Relaxed structures: Ti3O5

In Ti3O5, every Ti atom was replaced by Zr or Hf. Each began in the structure of Ti3O5, and the atoms and the lattice relaxed within its symmetry.

Ti3O5 (C2/c), relaxed in r2SCAN (VASP):
{"group": "C2/c", "cell": {"a": 10.104, "b": 5.041, "c": 7.211, "beta": 112.21}, "sites": [["O", "4e", 0, 0.1865, 0.25], ["O", "8f", 0.0815, 0.3436, 0.9411], ["O", "8f", 0.1895, 0.1645, 0.6533], ["Ti", "4a", 0, 0, 0], ["Ti", "8f", 0.1276, 0.4853, 0.2181]]}

Ti3O5 (C2/c), relaxed in PBEsol (VASP):
{"group": "C2/c", "cell": {"a": 10.068, "b": 5.004, "c": 7.177, "beta": 112.15}, "sites": [["O", "4e", 0, 0.1858, 0.25], ["O", "8f", 0.0817, 0.3425, 0.9408], ["O", "8f", 0.1899, 0.1633, 0.653], ["Ti", "4a", 0, 0, 0], ["Ti", "8f", 0.1272, 0.4872, 0.2172]]}

Zr3O5 (C2/c), unstable to distortion according to a learned potential, relaxed in r2SCAN (VASP):
{"group": "C2/c", "cell": {"a": 11.005, "b": 5.377, "c": 7.795, "beta": 113.62}, "sites": [["O", "4e", 0, 0.1797, 0.25], ["O", "8f", 0.0761, 0.3599, 0.9322], ["O", "8f", 0.1857, 0.1854, 0.6459], ["Zr", "4a", 0, 0, 0], ["Zr", "8f", 0.1306, 0.4629, 0.2197]]}

Zr3O5 (C2/c), unstable to distortion according to a learned potential, relaxed in PBEsol (VASP):
{"group": "C2/c", "cell": {"a": 10.88, "b": 5.372, "c": 7.718, "beta": 113.14}, "sites": [["O", "4e", 0, 0.1808, 0.25], ["O", "8f", 0.077, 0.3548, 0.9326], ["O", "8f", 0.1858, 0.1836, 0.6433], ["Zr", "4a", 0, 0, 0], ["Zr", "8f", 0.1304, 0.4687, 0.2198]]}

Hf3O5 (C2/c), unstable to distortion according to a learned potential, relaxed in PBEsol (VASP):
{"group": "C2/c", "cell": {"a": 10.691, "b": 5.284, "c": 7.706, "beta": 113.21}, "sites": [["Hf", "4a", 0, 0, 0], ["Hf", "8f", 0.1296, 0.4661, 0.2169], ["O", "4e", 0, 0.1742, 0.25], ["O", "8f", 0.0775, 0.3574, 0.9306], ["O", "8f", 0.1861, 0.1864, 0.6413]]}

Hf3O5 (C2/c), held on the lattice of Ti3O5, relaxed in r2SCAN (VASP):
{"group": "C2/c", "cell": {"a": 10.104, "b": 5.041, "c": 7.211, "beta": 112.22}, "sites": [["Hf", "4a", 0, 0, 0], ["Hf", "8f", 0.1417, 0.4611, 0.2252], ["O", "4e", 0, 0.1818, 0.25], ["O", "8f", 0.0827, 0.3468, 0.9292], ["O", "8f", 0.1826, 0.209, 0.6089]]}

Hf3O5 (C2/c), held on the lattice of Ti3O5, relaxed in PBEsol (VASP):
{"group": "C2/c", "cell": {"a": 10.068, "b": 5.004, "c": 7.177, "beta": 112.15}, "sites": [["Hf", "4a", 0, 0, 0], ["Hf", "8f", 0.1415, 0.4646, 0.224], ["O", "4e", 0, 0.1837, 0.25], ["O", "8f", 0.0828, 0.3443, 0.9286], ["O", "8f", 0.1833, 0.2063, 0.6054]]}
